Computed properties of HfW2TaC4 (C2/m)

This crystal was derived from TiW2TaC4 (C2/m; itself made from TaC by substitution) by replacing Ti by Hf.

How was it computed?
We optimised the atoms and lattice with plane-wave r2SCAN in VASP, keeping the symmetry. We then ran RPA@r2SCAN (VASP) on the result. For comparison we relaxed it with the machine-learned potential MACE-MPA-0.

Computing times, on virtual CPUs of a shared AMD EPYC server
Method | k-points | One run
r2SCAN (VASP) | 13×13×7 | not given
r2SCAN (GPAW) | 13×13×7 | 15 min on 8 CPUs
RPA@r2SCAN (VASP) | n/a | not given
MACE-MPA-0 | n/a | under 1 s on 1 CPU
One run is the wall time to compute the 8-atom cell from scratch, at fixed geometry with those k-points, plus any analysis of its bands, orbitals and charges, which differs between methods. The RPA's time for a cell covers about twenty starts of its program, on the primitive cell and several k-meshes, which count as one run.

The formation energy's elemental references include diamond-cubic C. The RPA's numerical error is about 5 meV per atom in a crystal with a clear gap and 15 in one without, or at times three times that, so it doesn't resolve smaller differences. The density of states is a broadened average over interpolated bands, and can be 20% or more from the value at the Fermi level itself.

Where are the atoms?
The crystal is monoclinic (C2/m). Its primitive cell in POSCAR format:
HfW2TaC4
1.0
5.2059 -1.5718 -0.0035
5.2059 1.5718 -0.0035
-0.9503 0 5.3852
C Hf Ta W
4 1 1 2
Direct
0.1238 0.1238 0.367
0.8762 0.8762 0.633
0.6313 0.6313 0.8834
0.3687 0.3687 0.1166
0.5 0.5 0.5
0 0 0
0.7502 0.7502 0.2706
0.2498 0.2498 0.7294

What is known of its stability?
At 0 K, MACE-MPA-0 finds a vibration that is very soft or unstable.

What does the calculation predict?
Property | r2SCAN | RPA@r2SCAN | MACE-MPA-0
Formation energy (eV/atom) | −0.420 | −0.400 | −0.372
Volume per atom (Å³) | 11.02 | n/a | 11.03
Bulk modulus (GPa) | n/a | n/a | 344
Density of states at E_F (states/eV per atom) | 0.24 | n/a | n/a

It has no band gap in r2SCAN.